MnFeNi2Ge2 (P-6m2)

MnFeNi2Ge2 was derived from FeNiGe (P63/mmc) by making a 2 + 2 superlattice of Fe and Mn (0001) planes (on the ordered crystal's own axes).

Method
Structure relaxed by PBE in the program GPAW. Also run on that structure: r2SCAN (VASP). Relaxed separately: the machine-learned potential PET-OMat-S.

Computing times, on virtual CPUs of a shared server
Method | k-points | One run
PBE (GPAW) | 8×8×3 | 3.2 min on 8 CPUs
r2SCAN (VASP) | 8×8×3 | not given
PET-OMat-S | n/a | under 1 s on 1 CPU
One run is the wall time to compute the 12-atom cell from scratch, at fixed geometry with those k-points, plus any analysis of its bands, orbitals and charges, which differs between methods.

The formation energy's elemental references include antiferromagnetic fcc Mn. The spins were started parallel, and another order may lie lower.

Structure
data_MnFeNi2Ge2
_symmetry_space_group_name_H-M 'P-6m2'
_symmetry_Int_Tables_number 187
_cell_length_a 4.077
_cell_length_b 4.077
_cell_length_c 10.386
_cell_angle_alpha 90
_cell_angle_beta 90
_cell_angle_gamma 120
loop_
_atom_site_label
_atom_site_fract_x
_atom_site_fract_y
_atom_site_fract_z
Mn1 0 0 0.1281
Fe1 0 0 0.3771
Ni1 0.3333 0.6667 0.2506
Ni2 0.6667 0.3333 0
Ni3 0.6667 0.3333 0.5
Ge1 0.3333 0.6667 0
Ge2 0.3333 0.6667 0.5
Ge3 0.6667 0.3333 0.2553

Properties
Property | Method and value
Formation energy (eV/atom) | PBE gives −0.187, PET-OMat-S gives −0.197
Spin moment per atom (μB) | PBE gives 0.88, r2SCAN gives 1.09
Volume per atom (Å³) | PBE gives 12.46, PET-OMat-S gives 12.39
Bulk modulus (GPa) | PET-OMat-S gives 131

It has no band gap in PBE, and the states at the Fermi level are mainly Fe d, Ni d and Mn d.

Experiment
A sample of this composition has been made, with a cell that fits P63/mmc (Mitsiuk et al., 2023).

Stability
At 0 K, PET-OMat-S finds no imaginary vibration in a supercell of 48 atoms.